Relaxed structures from a DFT study of B on O's site in ZrO2 (P42/nmc)

They can include metastable forms and reference structures, such as a clean host or a free molecule. Learned potentials proposed many of the starting structures, and made any amorphous part.

A periodic cell (BO39Zr20, charge +4, net moment 1 μB), relaxed in DD-RSH-CAM:
60
Lattice="3.6008 7.2017 -5.2272 3.6008 7.2017 5.2272 7.2017 -3.6008 -5.2272" pbc="T T T"
O 9.852 2.745 -8.133
O 8.124 4.504 -7.571
Zr 6.358 4.429 -6.493
Zr 9.993 4.588 -6.528
O 5.71 6.407 -5.67
O 6.297 2.644 -5.493
O 9.874 2.768 -5.537
O 10.002 6.419 -5.414
O 7.944 7.962 -5.104
O 8.123 0.941 -4.967
O 7.932 4.644 -5.014
O 11.963 8.279 -4.99
O 4.491 4.375 -4.845
Zr 8.057 9.753 -4.051
Zr 4.516 2.582 -3.969
Zr 8.059 2.774 -3.974
Zr 11.77 6.441 -4.035
Zr 8.162 -0.855 -3.84
Zr 4.495 6.188 -3.759
Zr 8.244 6.311 -3.815
Zr 11.565 9.978 -3.734
O 9.756 2.908 -2.964
O 6.35 6.495 -3.012
O 6.312 2.736 -2.85
O 9.716 10.241 -2.853
O 6.308 -0.912 -2.819
O 2.65 2.6 -2.843
O 10.046 6.134 -2.791
O 6.476 10.04 -2.795
O 4.611 0.937 -2.464
O 8.135 0.838 -2.356
O 7.952 4.656 -2.379
O 8.267 8.061 -2.446
O 11.618 8.187 -2.391
O 4.46 4.583 -2.252
O 4.562 8.187 -2.299
Zr 6.349 0.897 -1.401
Zr 2.88 0.977 -1.433
Zr 9.695 4.54 -1.397
Zr 6.417 8 -1.374
Zr 6.22 4.399 -1.247
Zr 2.627 4.558 -1.241
Zr 9.96 7.978 -1.173
Zr 6.265 11.578 -1.242
O 6.208 6.245 -0.354
O 6.887 13.614 -0.417
O 2.577 2.638 -0.225
O 6.225 2.603 -0.197
O 10.101 6.188 -0.18
O 6.293 9.814 -0.241
O 8.167 4.397 0.198
O 8.151 7.981 0.166
O 4.39 4.448 0.37
O 4.431 8.157 0.393
Zr 4.475 6.331 1.239
Zr 8.151 6.224 1.324
O 6.404 6.415 2.229
O 4.476 5.181 3.171
O 4.499 7.657 3.229
B 4.496 6.411 4.004

A periodic cell (BO39Zr20, charge +3), relaxed in DD-RSH-CAM:
60
Lattice="3.6008 7.2017 -5.2272 3.6008 7.2017 5.2272 7.2017 -3.6008 -5.2272" pbc="T T T"
O 9.798 2.688 -8.071
O 8.051 4.535 -7.607
Zr 9.867 4.588 -6.553
Zr 6.246 4.491 -6.509
O 5.754 6.46 -5.597
O 6.348 2.687 -5.478
O 9.79 2.782 -5.49
O 10.075 6.401 -5.513
O 8.116 0.88 -4.963
O 7.966 4.687 -5.037
O 7.997 8.029 -5.029
O 11.911 8.302 -5.012
O 4.524 4.407 -4.9
Zr 11.781 6.43 -4.055
Zr 8.123 -1.029 -3.977
Zr 4.549 2.634 -3.958
Zr 8.104 2.738 -3.959
Zr 8.036 9.868 -3.95
Zr 8.158 6.331 -3.829
Zr 11.58 9.956 -3.785
Zr 4.46 6.165 -3.667
O 6.356 -0.999 -2.915
O 2.714 2.527 -2.92
O 6.306 2.735 -2.867
O 9.878 2.865 -2.897
O 9.965 6.138 -2.897
O 6.318 6.333 -2.881
O 6.295 9.853 -2.893
O 9.822 9.953 -2.812
O 4.701 0.858 -2.459
O 8.177 0.978 -2.386
O 7.962 4.545 -2.431
O 8.154 8.045 -2.377
O 11.652 8.057 -2.398
O 8.092 11.773 -2.351
O 4.423 4.508 -2.271
O 4.49 8.025 -2.287
Zr 2.998 1.01 -1.432
Zr 6.452 0.961 -1.373
Zr 9.65 4.601 -1.405
Zr 6.214 4.454 -1.283
Zr 6.329 8.045 -1.301
Zr 9.915 8.098 -1.256
Zr 6.347 11.695 -1.32
Zr 2.587 4.57 -1.217
B 0.925 0.05 -0.512
O 6.885 13.656 -0.364
O 2.656 2.682 -0.279
O 6.308 6.237 -0.265
O 9.936 6.283 -0.26
O 6.249 9.902 -0.322
O 6.223 2.67 -0.217
O 8.172 4.406 0.192
O 8.097 8.074 0.202
O 4.411 4.506 0.301
O 4.538 8.107 0.454
Zr 4.518 6.28 1.343
Zr 8.136 6.273 1.289
O 6.351 6.416 2.333
O 4.523 7.949 3.458

A periodic cell (BO39Zr20, charge +2, net moment 1 μB), relaxed in DD-RSH-CAM:
60
Lattice="3.6008 7.2017 -5.2272 3.6008 7.2017 5.2272 7.2017 -3.6008 -5.2272" pbc="T T T"
O 9.796 2.707 -8.042
O 8.082 4.605 -7.591
Zr 6.268 4.435 -6.563
Zr 9.898 4.551 -6.57
O 6.326 2.64 -5.566
O 9.792 2.773 -5.463
O 9.957 6.302 -5.492
O 5.704 6.586 -5.518
O 13.448 9.827 -5.45
O 8.05 8.021 -5.05
O 8.118 0.858 -4.956
O 4.536 4.427 -4.975
O 7.877 4.636 -5.003
O 11.661 8.116 -4.978
Zr 8.179 -1.045 -4.003
Zr 4.566 2.624 -4.02
Zr 11.72 6.355 -3.989
Zr 8.097 9.866 -4.002
Zr 8.126 2.737 -3.93
Zr 11.675 9.906 -3.929
Zr 4.432 6.143 -3.757
Zr 8.175 6.295 -3.837
O 2.736 2.481 -2.992
O 6.303 2.779 -2.955
O 6.424 -0.975 -2.887
O 9.97 2.897 -2.884
O 9.957 6.146 -2.862
O 6.305 6.261 -2.91
O 6.326 9.813 -2.948
O 9.893 9.996 -2.91
O 4.762 0.86 -2.507
O 8.195 1.039 -2.37
O 8.017 4.501 -2.393
O 8.171 8.037 -2.406
O 11.692 8.019 -2.376
O 8.092 11.753 -2.382
O 4.401 4.502 -2.341
O 4.508 8.004 -2.308
Zr 3.047 1.038 -1.478
Zr 6.465 0.886 -1.341
Zr 9.681 4.425 -1.276
Zr 6.215 4.489 -1.345
Zr 9.934 8 -1.283
Zr 6.351 8.059 -1.342
Zr 6.35 11.705 -1.307
Zr 2.609 4.595 -1.233
O 6.258 9.895 -0.353
O 6.237 2.672 -0.319
O 2.805 2.764 -0.334
O 6.265 6.276 -0.307
B 1.199 0.519 -0.219
O 9.907 6.24 -0.223
O 8.081 4.472 0.235
O 8.103 8.055 0.173
O 4.491 4.518 0.253
O 4.502 8.09 0.443
Zr 4.565 6.245 1.29
Zr 8.191 6.286 1.312
O 6.333 6.476 2.336
O 4.531 8.169 3.684

A periodic cell (BO39Zr20, charge +1), relaxed in DD-RSH-CAM:
60
Lattice="3.6008 7.2017 -5.2272 3.6008 7.2017 5.2272 7.2017 -3.6008 -5.2272" pbc="T T T"
O 9.788 2.721 -8.059
O 8.076 4.629 -7.551
Zr 9.909 4.57 -6.592
Zr 6.262 4.534 -6.515
O 6.306 2.679 -5.562
O 5.703 6.492 -5.566
O 9.778 2.797 -5.473
O 9.924 6.299 -5.498
O 13.376 9.783 -5.467
O 8.102 0.882 -4.958
O 4.472 4.411 -4.955
O 7.864 4.64 -4.963
O 8.042 8.049 -4.996
O 11.623 8.087 -4.961
Zr 8.239 -1.124 -4.099
Zr 4.56 2.622 -3.998
Zr 11.712 6.34 -3.975
Zr 8.114 9.896 -3.977
Zr 8.122 2.74 -3.92
Zr 11.658 9.892 -3.944
Zr 4.42 6.153 -3.788
Zr 8.18 6.302 -3.824
O 2.726 2.486 -2.993
O 6.45 -0.977 -2.889
O 6.289 2.787 -2.948
O 9.976 2.9 -2.899
O 9.964 6.144 -2.871
O 6.3 6.245 -2.93
O 6.328 9.828 -2.94
O 9.893 9.964 -2.911
O 4.752 0.847 -2.465
O 8.023 4.5 -2.358
O 8.166 8.024 -2.368
O 11.69 8.03 -2.372
O 8.093 11.74 -2.372
O 8.186 1.102 -2.342
O 4.392 4.506 -2.32
O 4.521 7.99 -2.341
Zr 2.996 1.082 -1.413
Zr 6.454 0.889 -1.345
Zr 6.216 4.502 -1.35
Zr 9.939 8.039 -1.258
Zr 6.345 8.052 -1.349
Zr 6.339 11.673 -1.317
Zr 9.711 4.397 -1.245
Zr 2.596 4.64 -1.245
O 6.227 9.874 -0.358
O 6.247 2.685 -0.314
O 2.811 2.837 -0.331
O 6.268 6.29 -0.323
B 1.234 0.522 -0.206
O 9.919 6.247 -0.238
O 8.117 8.06 0.203
O 4.519 4.541 0.273
O 8.089 4.483 0.277
O 4.491 8.089 0.423
Zr 4.58 6.26 1.307
Zr 8.23 6.293 1.344
O 6.335 6.449 2.328
O 4.524 8.139 3.65

A periodic cell (BO39Zr20, net moment 1 μB), relaxed in DD-RSH-CAM:
60
Lattice="3.6008 7.2017 -5.2272 3.6008 7.2017 5.2272 7.2017 -3.6008 -5.2272" pbc="T T T"
O 9.805 2.695 -8.083
O 8.073 4.545 -7.608
Zr 6.295 4.469 -6.563
Zr 9.85 4.484 -6.532
O 6.649 6.187 -5.608
O 10.006 2.64 -5.528
O 6.27 2.693 -5.548
O 9.927 6.285 -5.537
O 13.286 9.856 -5.522
O 8.133 0.881 -4.961
O 8.242 4.393 -4.973
O 4.5 4.564 -4.989
O 8.17 8.092 -4.974
O 11.612 8.099 -4.948
Zr 8.077 6.214 -3.957
Zr 11.677 6.362 -3.961
Zr 8.085 9.868 -3.957
Zr 11.67 9.947 -3.989
Zr 8.133 -0.966 -3.922
Zr 4.473 2.73 -3.942
Zr 8.144 2.668 -3.89
Zr 4.416 6.329 -3.816
O 6.296 2.722 -2.971
O 6.347 -0.92 -2.889
O 2.654 2.517 -2.915
O 9.973 2.859 -2.902
O 9.929 6.099 -2.909
O 6.265 6.259 -2.939
O 6.335 9.873 -2.877
O 9.887 9.886 -2.929
O 4.671 0.893 -2.418
O 4.403 4.411 -2.369
O 7.966 4.497 -2.408
O 8.112 8.018 -2.368
O 11.663 8.012 -2.355
O 8.124 11.751 -2.391
O 8.179 0.993 -2.34
O 4.493 8.064 -2.311
Zr 6.199 4.495 -1.37
Zr 2.972 0.866 -1.282
Zr 6.409 0.892 -1.323
Zr 2.623 4.47 -1.3
Zr 9.651 4.535 -1.263
Zr 6.327 8.113 -1.308
Zr 9.884 8.115 -1.324
Zr 6.365 11.739 -1.31
O 6.216 6.301 -0.354
O 2.823 2.728 -0.285
O 6.346 2.706 -0.341
O 9.763 6.393 -0.28
O 6.271 9.956 -0.303
B 0.922 0.818 -0.052
O 4.58 4.451 0.248
O 7.994 8.147 0.245
O 8.051 4.561 0.251
O 4.51 8.109 0.431
Zr 4.531 6.221 1.214
Zr 8.148 6.377 1.313
O 6.278 6.496 2.282
O 4.509 8.096 3.768

A periodic cell (BO39Zr20, charge -1), relaxed in DD-RSH-CAM:
60
Lattice="3.6008 7.2017 -5.2272 3.6008 7.2017 5.2272 7.2017 -3.6008 -5.2272" pbc="T T T"
O 9.815 2.748 -8.127
O 8.052 4.572 -7.61
Zr 6.267 4.434 -6.572
Zr 9.844 4.444 -6.557
O 10.047 2.603 -5.554
O 6.284 2.668 -5.55
O 6.761 6.119 -5.622
O 13.085 9.784 -5.558
O 9.892 6.23 -5.545
O 8.15 0.855 -4.955
O 8.291 4.322 -4.958
O 4.512 4.558 -5.047
O 8.172 8.06 -4.956
O 11.487 8.044 -4.879
Zr 8.129 -1.022 -3.967
Zr 4.48 2.761 -3.958
Zr 8.1 6.16 -3.979
Zr 8.09 9.844 -3.957
Zr 11.666 9.927 -3.986
Zr 8.139 2.629 -3.863
Zr 11.67 6.346 -3.89
Zr 4.46 6.42 -3.901
O 6.287 2.703 -2.985
O 6.31 6.292 -2.953
O 6.364 -0.94 -2.901
O 2.7 2.602 -2.918
O 10.029 2.882 -2.875
O 9.892 6.185 -2.883
O 6.311 9.884 -2.897
O 9.891 9.898 -2.923
O 4.654 0.837 -2.388
O 4.439 4.441 -2.395
O 7.987 4.456 -2.412
O 8.12 11.717 -2.435
O 8.171 1.011 -2.312
O 11.689 8.046 -2.332
O 4.508 8.078 -2.295
O 8.113 8.104 -2.332
Zr 6.221 4.494 -1.374
Zr 6.392 0.852 -1.294
Zr 2.676 4.419 -1.32
Zr 6.332 8.127 -1.305
Zr 9.899 8.072 -1.327
Zr 6.381 11.725 -1.34
Zr 2.921 0.814 -1.248
Zr 9.688 4.484 -1.223
O 6.32 2.693 -0.361
O 6.212 6.308 -0.355
O 2.89 2.703 -0.262
O 6.254 9.974 -0.309
O 9.71 6.381 -0.231
B 0.909 0.724 -0.147
O 4.605 4.435 0.225
O 8.027 4.563 0.254
O 7.965 8.158 0.278
O 4.513 8.114 0.462
Zr 4.533 6.206 1.17
Zr 8.149 6.383 1.337
O 6.204 6.544 2.318
O 4.504 8.672 3.842

A periodic cell (BO39Zr20, charge -2, net moment 1 μB), relaxed in DD-RSH-CAM:
60
Lattice="3.6008 7.2017 -5.2272 3.6008 7.2017 5.2272 7.2017 -3.6008 -5.2272" pbc="T T T"
O 9.893 2.673 -8.111
O 8.11 4.451 -7.537
Zr 6.304 4.473 -6.566
Zr 9.895 4.459 -6.521
O 6.551 6.205 -5.566
O 6.303 2.701 -5.513
O 9.976 2.651 -5.525
O 9.933 6.266 -5.532
O 13.33 9.926 -5.548
O 8.119 0.868 -4.935
O 8.229 4.42 -4.91
O 4.481 4.534 -4.934
O 8.236 8.068 -4.895
O 11.649 8.107 -4.897
Zr 11.699 6.286 -3.967
Zr 8.107 2.648 -3.887
Zr 4.497 2.752 -3.887
Zr 8.1 6.241 -3.947
Zr 8.088 9.871 -3.938
Zr 11.717 9.934 -3.939
Zr 8.08 -0.943 -3.849
Zr 4.524 6.34 -3.844
O 6.272 -0.909 -2.887
O 2.686 2.736 -2.918
O 6.302 2.7 -2.925
O 9.92 2.667 -2.919
O 6.335 6.307 -2.885
O 9.909 6.301 -2.916
O 6.311 9.926 -2.883
O 9.903 9.902 -2.917
O 4.535 0.904 -2.34
O 8.088 0.955 -2.28
O 4.518 4.447 -2.279
O 8.07 4.494 -2.337
O 4.503 8.101 -2.289
O 8.097 8.149 -2.311
O 11.7 8.09 -2.295
O 8.107 11.712 -2.295
Zr 9.988 4.565 -1.354
Zr 2.619 0.838 -1.349
Zr 6.266 0.892 -1.277
Zr 2.703 4.451 -1.298
Zr 6.338 4.51 -1.275
Zr 6.312 8.146 -1.296
Zr 9.904 8.13 -1.337
Zr 6.3 11.754 -1.3
O 2.872 2.677 -0.319
O 6.302 2.7 -0.313
O 6.271 6.339 -0.303
O 9.655 6.396 -0.339
O 6.23 9.952 -0.296
B 0.899 0.897 0.13
O 4.5 8.103 0.223
O 4.555 4.496 0.331
O 7.963 4.537 0.334
O 7.977 8.183 0.316
Zr 4.507 6.317 1.26
Zr 8.107 6.363 1.283
O 6.296 6.298 2.311
O 4.505 8.102 2.691

A periodic cell (BO39Zr20, charge -3), relaxed in DD-RSH-CAM:
60
Lattice="3.6008 7.2017 -5.2272 3.6008 7.2017 5.2272 7.2017 -3.6008 -5.2272" pbc="T T T"
O 9.896 2.678 -8.126
O 8.112 4.451 -7.521
Zr 6.297 4.482 -6.559
Zr 9.902 4.454 -6.536
O 13.226 9.87 -5.559
O 6.302 2.702 -5.522
O 9.992 2.651 -5.534
O 6.564 6.204 -5.537
O 9.916 6.246 -5.534
O 8.118 0.875 -4.947
O 8.234 4.408 -4.897
O 4.479 4.528 -4.947
O 8.251 8.064 -4.871
O 11.588 8.079 -4.881
Zr 11.682 6.27 -3.961
Zr 8.089 -0.971 -3.916
Zr 8.113 2.644 -3.872
Zr 4.492 2.757 -3.874
Zr 8.099 6.227 -3.926
Zr 4.517 6.37 -3.91
Zr 8.096 9.888 -3.947
Zr 11.709 9.918 -3.949
O 6.276 -0.901 -2.884
O 9.937 2.647 -2.924
O 6.302 2.7 -2.937
O 2.67 2.758 -2.923
O 6.331 6.299 -2.881
O 9.913 6.327 -2.902
O 6.309 9.924 -2.896
O 9.903 9.902 -2.919
O 4.526 0.908 -2.334
O 8.079 0.979 -2.272
O 4.527 4.423 -2.272
O 8.079 4.489 -2.33
O 4.503 8.101 -2.325
O 8.095 8.15 -2.295
O 11.703 8.115 -2.292
O 8.104 11.687 -2.293
Zr 2.573 0.869 -1.284
Zr 6.255 0.879 -1.276
Zr 2.717 4.466 -1.319
Zr 6.35 4.523 -1.274
Zr 10.034 4.53 -1.293
Zr 9.91 8.121 -1.329
Zr 6.306 8.15 -1.311
Zr 6.288 11.737 -1.319
O 2.97 2.733 -0.326
O 6.302 2.7 -0.326
O 6.286 6.36 -0.305
O 9.646 6.395 -0.31
O 6.216 9.95 -0.303
B 0.899 0.896 0.096
O 4.499 8.103 0.196
O 4.614 4.523 0.346
O 7.975 8.194 0.327
O 7.946 4.542 0.359
Zr 4.525 6.333 1.265
Zr 8.109 6.377 1.303
O 6.293 6.271 2.326
O 4.506 8.102 2.659

A periodic cell (BO39Zr20, charge +5), relaxed in HSE06:
60
Lattice="3.6008 7.2017 -5.2272 3.6008 7.2017 5.2272 7.2017 -3.6008 -5.2272" pbc="T T T"
O 9.853 2.696 -8.07
O 8.144 4.505 -7.582
Zr 10.013 4.595 -6.563
Zr 6.349 4.461 -6.486
O 5.703 6.499 -5.578
O 6.285 2.651 -5.482
O 9.869 2.808 -5.505
O 6.56 -1.038 -5.356
O 10.021 6.406 -5.395
O 7.983 7.98 -5.123
O 8.13 0.988 -4.963
O 7.905 4.689 -5.027
O 11.965 8.295 -4.985
O 4.505 4.381 -4.86
Zr 4.524 2.566 -3.972
Zr 8.049 2.854 -3.966
Zr 11.777 6.457 -4.033
Zr 8.042 9.763 -4.026
Zr 8.172 -0.691 -3.75
Zr 8.228 6.339 -3.805
Zr 4.491 6.074 -3.68
Zr 11.545 9.987 -3.719
O 9.763 2.902 -2.927
O 6.333 6.428 -2.92
O 6.307 -0.871 -2.778
O 2.644 2.627 -2.806
O 6.31 2.74 -2.829
O 10.025 6.156 -2.776
O 9.699 10.285 -2.839
O 6.472 10.104 -2.737
O 4.613 0.951 -2.482
O 4.556 8.183 -2.503
O 8.132 0.867 -2.35
O 7.959 4.626 -2.411
O 8.228 8.081 -2.445
O 11.588 8.195 -2.389
O 4.455 4.537 -2.238
Zr 6.322 0.914 -1.36
Zr 2.89 0.999 -1.446
Zr 9.681 4.555 -1.398
Zr 6.368 7.995 -1.329
Zr 6.253 4.409 -1.242
Zr 2.6 4.579 -1.218
Zr 9.941 7.966 -1.159
Zr 6.288 11.618 -1.206
O 6.203 6.232 -0.299
O 6.903 13.703 -0.323
O 6.224 2.63 -0.159
O 6.311 9.837 -0.21
O 2.501 2.572 -0.127
O 8.159 4.409 0.187
O 8.14 7.963 0.159
O 4.508 8.154 0.291
O 4.317 4.459 0.387
Zr 8.138 6.216 1.34
Zr 4.466 6.336 1.251
O 6.408 6.411 2.291
O 4.478 5.244 3.226
O 4.498 7.711 3.249
B 4.501 6.481 4.061

A periodic cell (BO39Zr20, charge +5), relaxed in DD-RSH-CAM:
60
Lattice="3.6008 7.2017 -5.2272 3.6008 7.2017 5.2272 7.2017 -3.6008 -5.2272" pbc="T T T"
O 9.863 2.701 -8.084
O 8.146 4.503 -7.578
Zr 10.019 4.601 -6.57
Zr 6.355 4.455 -6.495
O 5.696 6.485 -5.586
O 6.283 2.654 -5.492
O 9.865 2.815 -5.518
O 6.561 -1.03 -5.372
O 10.021 6.405 -5.409
O 7.974 7.986 -5.106
O 7.886 4.693 -5.017
O 11.972 8.284 -4.97
O 8.129 0.997 -4.947
O 4.486 4.37 -4.849
Zr 4.524 2.554 -3.967
Zr 8.049 2.867 -3.969
Zr 11.772 6.442 -4.036
Zr 8.044 9.775 -4.027
Zr 8.176 -0.676 -3.751
Zr 8.218 6.343 -3.804
Zr 4.492 6.058 -3.685
Zr 11.561 9.983 -3.722
O 9.76 2.918 -2.939
O 6.326 6.428 -2.929
O 9.711 10.278 -2.852
O 6.312 -0.867 -2.791
O 2.642 2.606 -2.821
O 6.311 2.74 -2.84
O 10.02 6.156 -2.787
O 6.472 10.113 -2.751
O 4.605 0.957 -2.465
O 4.559 8.192 -2.488
O 7.964 4.632 -2.396
O 8.223 8.073 -2.431
O 11.598 8.201 -2.371
O 8.129 0.857 -2.331
O 4.453 4.546 -2.225
Zr 6.313 0.912 -1.357
Zr 2.884 1.002 -1.433
Zr 9.696 4.559 -1.401
Zr 6.367 7.99 -1.335
Zr 6.252 4.41 -1.246
Zr 2.601 4.591 -1.206
Zr 9.943 7.973 -1.162
Zr 6.289 11.603 -1.2
O 6.204 6.234 -0.308
O 6.91 13.695 -0.334
O 6.222 2.633 -0.173
O 6.307 9.825 -0.22
O 2.504 2.587 -0.139
O 8.17 4.412 0.194
O 8.145 7.962 0.17
O 4.498 8.146 0.301
O 4.32 4.468 0.396
Zr 8.142 6.217 1.344
Zr 4.463 6.338 1.262
O 6.41 6.407 2.284
O 4.476 5.238 3.234
O 4.502 7.696 3.252
B 4.501 6.472 4.06
